Relaxed structures: Ir2NiCuAl4

A uniaxial stress strained Ir2NiCuAl4 along [010]. Positive strain is tensile. Indices refer to the conventional cell of the ordered crystal (Cmmm). On the tetragonal axes of the simpler crystal in which Ni and Cu aren't told apart, [010] is of the type <001>. The atoms and the rest of the lattice relaxed, so that the only stress is the imposed one.

Ir2NiCuAl4 (Cmmm), -1.2% uniaxial strain along [010], relaxed in PBEsol (GPAW):
{"group": "Cmmm", "cell": {"a": 5.946, "b": 11.661, "c": 2.967}, "sites": [["Al", "8q", 0.2426, 0.3799, 0.5], ["Cu", "2a", 0, 0, 0], ["Ir", "4i", 0, 0.2471, 0], ["Ni", "2b", 0, 0.5, 0]]}

Ir2NiCuAl4 (Cmmm), +1.2% uniaxial strain along [010], relaxed in PBEsol (GPAW):
{"group": "Cmmm", "cell": {"a": 5.888, "b": 11.944, "c": 2.944}, "sites": [["Al", "8q", 0.2431, 0.3792, 0.5], ["Cu", "2a", 0, 0, 0], ["Ir", "4i", 0, 0.2473, 0], ["Ni", "2b", 0, 0.5, 0]]}

Ir2NiCuAl4 (Cmmm), +2.4% uniaxial strain along [010], relaxed in PBEsol (GPAW):
{"group": "Cmmm", "cell": {"a": 5.862, "b": 12.086, "c": 2.932}, "sites": [["Al", "8q", 0.2431, 0.3789, 0.5], ["Cu", "2a", 0, 0, 0], ["Ir", "4i", 0, 0.2473, 0], ["Ni", "2b", 0, 0.5, 0]]}

Ir2NiCuAl4 (Cmmm), +2.4% uniaxial strain along [010], other dimensions held, relaxed in PBEsol (GPAW):
{"group": "Cmmm", "cell": {"a": 5.916, "b": 12.086, "c": 2.956}, "sites": [["Al", "8q", 0.2426, 0.3786, 0.5], ["Cu", "2a", 0, 0, 0], ["Ir", "4i", 0, 0.247, 0], ["Ni", "2b", 0, 0.5, 0]]}
